Relaxed structures: ZrPtSi

A uniaxial stress strained ZrPtSi along [001]. Positive strain is tensile. The atoms and the rest of the lattice relaxed, so that the only stress is the imposed one.

ZrPtSi (Pnma), -1% uniaxial strain along [001], relaxed in r2SCAN:
{"group": "Pnma", "cell": {"a": 6.65, "b": 3.924, "c": 7.488}, "sites": [["Pt", "4c", 0.1449, 0.25, 0.436], ["Si", "4c", 0.2362, 0.75, 0.6213], ["Zr", "4c", 0.0228, 0.25, 0.8216]]}

ZrPtSi (Pnma), -1% uniaxial strain along [001], relaxed in PBEsol:
{"group": "Pnma", "cell": {"a": 6.598, "b": 3.899, "c": 7.46}, "sites": [["Pt", "4c", 0.1448, 0.25, 0.4371], ["Si", "4c", 0.2367, 0.75, 0.6223], ["Zr", "4c", 0.0238, 0.25, 0.8219]]}

ZrPtSi (Pnma), -1% uniaxial strain along [001], relaxed in r2SCAN+SOC:
{"group": "Pnma", "cell": {"a": 6.645, "b": 3.923, "c": 7.479}, "sites": [["Pt", "4c", 0.1451, 0.25, 0.4361], ["Si", "4c", 0.236, 0.75, 0.6213], ["Zr", "4c", 0.0227, 0.25, 0.8216]]}

ZrPtSi (Pnma), +1% uniaxial strain along [001], relaxed in r2SCAN:
{"group": "Pnma", "cell": {"a": 6.616, "b": 3.899, "c": 7.64}, "sites": [["Pt", "4c", 0.145, 0.25, 0.4345], ["Si", "4c", 0.2358, 0.75, 0.6213], ["Zr", "4c", 0.0245, 0.25, 0.8224]]}

ZrPtSi (Pnma), +1% uniaxial strain along [001], relaxed in PBEsol:
{"group": "Pnma", "cell": {"a": 6.567, "b": 3.873, "c": 7.61}, "sites": [["Pt", "4c", 0.1451, 0.25, 0.4358], ["Si", "4c", 0.2362, 0.75, 0.6223], ["Zr", "4c", 0.0256, 0.25, 0.8226]]}

ZrPtSi (Pnma), +1% uniaxial strain along [001], relaxed in r2SCAN+SOC:
{"group": "Pnma", "cell": {"a": 6.61, "b": 3.899, "c": 7.631}, "sites": [["Pt", "4c", 0.1451, 0.25, 0.4347], ["Si", "4c", 0.2356, 0.75, 0.6214], ["Zr", "4c", 0.0244, 0.25, 0.8224]]}

ZrPtSi (Pnma), +2% uniaxial strain along [001], relaxed in r2SCAN:
{"group": "Pnma", "cell": {"a": 6.602, "b": 3.886, "c": 7.715}, "sites": [["Pt", "4c", 0.1452, 0.25, 0.4339], ["Si", "4c", 0.2352, 0.75, 0.6213], ["Zr", "4c", 0.0253, 0.25, 0.823]]}

ZrPtSi (Pnma), +2% uniaxial strain along [001], relaxed in PBEsol:
{"group": "Pnma", "cell": {"a": 6.553, "b": 3.861, "c": 7.686}, "sites": [["Pt", "4c", 0.1452, 0.25, 0.435], ["Si", "4c", 0.2359, 0.75, 0.6222], ["Zr", "4c", 0.0263, 0.25, 0.8231]]}

ZrPtSi (Pnma), +2% uniaxial strain along [001], relaxed in r2SCAN+SOC:
{"group": "Pnma", "cell": {"a": 6.595, "b": 3.887, "c": 7.706}, "sites": [["Pt", "4c", 0.1452, 0.25, 0.4339], ["Si", "4c", 0.2352, 0.75, 0.6213], ["Zr", "4c", 0.0252, 0.25, 0.8229]]}

ZrPtSi (Pnma), +2% uniaxial strain along [001], other dimensions held, relaxed in r2SCAN:
{"group": "Pnma", "cell": {"a": 6.632, "b": 3.912, "c": 7.715}, "sites": [["Pt", "4c", 0.145, 0.25, 0.4339], ["Si", "4c", 0.2353, 0.75, 0.6209], ["Zr", "4c", 0.0247, 0.25, 0.8225]]}

ZrPtSi (Pnma), +2% uniaxial strain along [001], other dimensions held, relaxed in PBEsol:
{"group": "Pnma", "cell": {"a": 6.583, "b": 3.886, "c": 7.686}, "sites": [["Pt", "4c", 0.1451, 0.25, 0.4351], ["Si", "4c", 0.2358, 0.75, 0.6219], ["Zr", "4c", 0.0258, 0.25, 0.8226]]}

ZrPtSi (Pnma), +2% uniaxial strain along [001], other dimensions held, relaxed in r2SCAN+SOC:
{"group": "Pnma", "cell": {"a": 6.628, "b": 3.911, "c": 7.706}, "sites": [["Pt", "4c", 0.1451, 0.25, 0.434], ["Si", "4c", 0.2352, 0.75, 0.621], ["Zr", "4c", 0.0247, 0.25, 0.8225]]}
